Relaxed structures: CuAlS2

In CuAlS2, one Al atom in 8 was replaced by Si or Ga. All runs used one cell of 32 atoms, in which the atoms and the lattice relaxed.

Si substituting for Al in CuAlS2 (I-42d), 1 in 8, spin-polarized, relaxed in PBE (GPAW):
{"group": "I-4", "cell": {"a": 7.579, "c": 21.172}, "sites": [["Al", "2a", 0, 0, 0], ["Al", "2b", 0, 0, 0.5], ["Al", "2c", 0, 0.5, 0.25], ["Al", "8g", 0.2459, 0.2503, 0.1244], ["Cu", "4e", 0, 0, 0.2504], ["Cu", "4f", 0, 0.5, 0.5015], ["Cu", "8g", 0.2486, 0.2507, 0.8748], ["S", "8g", 0.0011, 0.2481, 0.0614], ["S", "8g", 0.0037, 0.7525, 0.813], ["S", "8g", 0.0041, 0.7454, 0.3127], ["S", "8g", 0.0053, 0.2454, 0.5631], ["Si", "2d", 0, 0.5, 0.75]]}

Ga substituting for Al in CuAlS2 (I-42d), 1 in 8, relaxed in PBE (GPAW):
{"group": "I-4", "cell": {"a": 7.575, "c": 21.16}, "sites": [["Al", "2a", 0, 0, 0], ["Al", "2b", 0, 0, 0.5], ["Al", "2c", 0, 0.5, 0.25], ["Al", "8g", 0.2496, 0.2504, 0.1248], ["Cu", "4e", 0, 0, 0.2495], ["Cu", "4f", 0, 0.5, 0.5007], ["Cu", "8g", 0.2488, 0.7488, 0.1245], ["Ga", "2d", 0, 0.5, 0.75], ["S", "8g", 0.0023, 0.7505, 0.8139], ["S", "8g", 0.0036, 0.2457, 0.5627], ["S", "8g", 0.004, 0.7464, 0.3124], ["S", "8g", 0.0042, 0.2471, 0.062]]}
